Relaxed structures: SrYSe2F

Films of SrYSe2F were cut with (100) or (101) faces. Each has the bulk's composition, and bare surfaces. Indices refer to the conventional cell of the ordered crystal (P4/nmm). The in-plane lattice was held at the bulk's, and all atoms relaxed.

SrYSe2F (P4/nmm), relaxed in HSE06:
{"group": "P4/nmm", "origin": 2, "cell": {"a": 4.101, "c": 14.466}, "sites": [["F", "2a", 0.25, 0.75, 0], ["Se", "2c", 0.25, 0.25, 0.1989], ["Se", "2c", 0.25, 0.25, 0.5893], ["Sr", "2c", 0.25, 0.25, 0.9024], ["Y", "2c", 0.25, 0.25, 0.3783]]}

SrYSe2F (P4/nmm), relaxed in r2SCAN:
{"group": "P4/nmm", "origin": 2, "cell": {"a": 4.104, "c": 14.424}, "sites": [["F", "2a", 0.25, 0.75, 0], ["Se", "2c", 0.25, 0.25, 0.1974], ["Se", "2c", 0.25, 0.25, 0.5906], ["Sr", "2c", 0.25, 0.25, 0.9027], ["Y", "2c", 0.25, 0.25, 0.3777]]}

SrYSe2F (P4/nmm), relaxed in r2SCAN+D3(BJ)-ATM:
{"group": "P4/nmm", "origin": 2, "cell": {"a": 4.089, "c": 14.35}, "sites": [["F", "2a", 0.25, 0.75, 0], ["Se", "2c", 0.25, 0.25, 0.1971], ["Se", "2c", 0.25, 0.25, 0.591], ["Sr", "2c", 0.25, 0.25, 0.9023], ["Y", "2c", 0.25, 0.25, 0.3779]]}

The (100) surface of SrYSe2F (P4/nmm), 8.1 Å film, relaxed in HSE06:
20
Lattice="4.1016 0 0 0 14.4608 0 0 0 19.0795" pbc="T T F"
Se 0 7.79 6.202
Se 0 2.78 6.385
F 2.051 14.123 6.482
Sr 0 13.014 6.771
Y 0 5.18 7.281
Y 2.051 8.648 7.889
Sr 2.051 1.449 8.328
Se 2.051 11.318 8.355
F 0 0.003 8.6
Se 2.051 5.868 8.986
Se 0 8.593 10.094
F 2.051 14.457 10.48
Se 0 3.143 10.724
Sr 0 13.012 10.751
Y 0 5.813 11.191
Y 2.051 9.281 11.798
Sr 2.051 1.447 12.309
F 0 0.337 12.598
Se 2.051 11.68 12.694
Se 2.051 6.67 12.877

The (100) surface of SrYSe2F (P4/nmm), 8.1 Å film, relaxed in r2SCAN:
20
Lattice="4.1042 0 0 0 14.4222 0 0 0 19.0795" pbc="T T F"
Se 0 7.85 6.199
Se 0 2.788 6.4
F 2.052 14.222 6.513
Sr 0 13.11 6.727
Y 0 5.217 7.222
Y 2.052 8.682 7.904
Se 2.052 11.364 8.282
Sr 2.052 1.501 8.406
F 0 0.052 8.621
Se 2.052 5.827 8.963
Se 0 8.596 10.117
F 2.052 14.37 10.459
Sr 0 12.921 10.674
Se 0 3.058 10.798
Y 0 5.74 11.176
Y 2.052 9.205 11.858
Sr 2.052 1.312 12.352
F 0 0.2 12.566
Se 2.052 11.634 12.679
Se 2.052 6.572 12.88

The (100) surface of SrYSe2F (P4/nmm), 8.1 Å film, relaxed in r2SCAN+D3(BJ)-ATM:
20
Lattice="4.0886 0 0 0 14.349 0 0 0 19.0795" pbc="T T F"
Se 0 7.827 6.202
Se 0 2.767 6.392
F 2.044 14.15 6.51
Sr 0 13.039 6.732
Y 0 5.191 7.214
Y 2.044 8.643 7.917
Se 2.044 11.317 8.314
Sr 2.044 1.499 8.412
F 0 0.052 8.622
Se 2.044 5.794 8.96
Se 0 8.555 10.119
F 2.044 14.297 10.458
Sr 0 12.85 10.668
Se 0 3.032 10.766
Y 0 5.706 11.163
Y 2.044 9.158 11.865
Sr 2.044 1.31 12.348
F 0 0.199 12.57
Se 2.044 11.582 12.688
Se 2.044 6.522 12.877

The (101) surface of SrYSe2F (P4/nmm), 7.8 Å film, relaxed in HSE06:
20
Lattice="15.0312 0 0 0 4.1016 0 0 0 19.6138" pbc="T T F"
Se 5.982 0 6.55
Sr 12.795 2.051 6.661
F 13.978 0 6.776
Se 10.721 0 7.515
Y 4.635 2.051 7.853
Y 8.208 0 8.425
Se 1.909 2.051 8.442
F 13.44 2.051 8.898
Sr 14.808 0 9.25
Se 6.858 2.051 9.588
Se 4.261 0 10.026
Sr 11.342 2.051 10.364
F 12.71 0 10.716
Se 9.21 0 11.172
Y 2.911 2.051 11.189
Y 6.484 0 11.761
Se 0.397 2.051 12.098
F 12.171 2.051 12.837
Sr 13.355 0 12.952
Se 5.136 2.051 13.063

The (101) surface of SrYSe2F (P4/nmm), 7.8 Å film, relaxed in PBEsol:
20
Lattice="14.8626 0 0 0 4.0529 0 0 0 19.6138" pbc="T T F"
Se 5.96 0 6.574
Sr 12.7 2.026 6.688
F 13.878 0 6.812
Se 10.649 0 7.578
Y 4.593 2.026 7.859
Se 1.887 2.026 8.435
Y 8.131 0 8.452
F 13.302 2.026 8.913
Sr 14.647 0 9.29
Se 6.778 2.026 9.619
Se 4.216 0 9.995
Sr 11.21 2.026 10.324
F 12.555 0 10.701
Se 9.107 0 11.179
Y 2.863 2.026 11.162
Y 6.401 0 11.755
Se 0.345 2.026 12.036
F 11.978 2.026 12.801
Sr 13.156 0 12.926
Se 5.034 2.026 13.04

The (101) surface of SrYSe2F (P4/nmm), 7.8 Å film, relaxed in r2SCAN:
20
Lattice="14.9947 0 0 0 4.1042 0 0 0 19.6138" pbc="T T F"
Se 5.978 0 6.541
Sr 12.803 2.052 6.666
F 13.979 0 6.816
Se 10.724 0 7.532
Y 4.624 2.052 7.843
Y 8.199 0 8.427
Se 1.893 2.052 8.412
F 13.41 2.052 8.912
Sr 14.768 0 9.266
Se 6.851 2.052 9.589
Se 4.24 0 10.025
Sr 11.318 2.052 10.348
F 12.677 0 10.702
Se 9.199 0 11.202
Y 2.892 2.052 11.187
Y 6.468 0 11.771
Se 0.368 2.052 12.082
F 12.107 2.052 12.798
Sr 13.283 0 12.948
Se 5.114 2.052 13.073

The (101) surface of SrYSe2F (P4/nmm), 7.8 Å film, relaxed in r2SCAN+D3(BJ)-ATM:
20
Lattice="14.9202 0 0 0 4.0886 0 0 0 19.6138" pbc="T T F"
Se 5.961 0 6.541
Sr 12.761 2.044 6.666
F 13.936 0 6.816
Se 10.684 0 7.544
Y 4.601 2.044 7.843
Y 8.163 0 8.43
Se 1.879 2.044 8.404
F 13.346 2.044 8.914
Sr 14.698 0 9.278
Se 6.819 2.044 9.596
Se 4.217 0 10.018
Sr 11.259 2.044 10.335
F 12.61 0 10.7
Se 9.157 0 11.209
Y 2.874 2.044 11.184
Y 6.436 0 11.771
Se 0.352 2.044 12.07
F 12.021 2.044 12.797
Sr 13.195 0 12.948
Se 5.076 2.044 13.073
